Crystal record: CrGa2B2 (Imm2)

The starting structure is that of CrB4 (Immm), with 1/2 of the B replaced by Ga in one ordered arrangement.

How was it computed?
We optimised the atoms and lattice with plane-wave PBE in GPAW, keeping the symmetry. For comparison we relaxed it with the machine-learned potential PET-OMat-S.

Computing times, on virtual CPUs of a shared server
Method | k-points | One run
PBE (GPAW) | 13×13×13 | 3 min on 4 CPUs
PET-OMat-S | n/a | under 1 s on 1 CPU
One run is the wall time to compute the 5-atom cell from scratch, at fixed geometry with those k-points, plus any analysis of its bands, orbitals and charges, which differs between methods.

A machine-learned potential finds that this structure, once disturbed, distorts and gains at least 73 meV per atom. The properties listed below are for a state with no moment on Cr.

What does the calculation predict?
Property | Method and value
Band gap (eV) | PBE gives 0.12
Formation energy (eV/atom) | PBE gives 0.235, PET-OMat-S gives 0.219
Volume per atom (Å³) | PBE gives 11.88, PET-OMat-S gives 11.69

What is known of its stability?
At 0 K, PET-OMat-S finds it unstable against strain. In PBE it is unstable against its elements.

Where are the atoms?
The crystal is orthorhombic, Imm2 (No. 44), with a = 3.161 Å, b = 6.962 Å, c = 5.397 Å. Its sites are B 4d (0, 0.382, 0.221); Cr 2a (0, 0, 0.963); Ga 4d (0, 0.326, 0.797).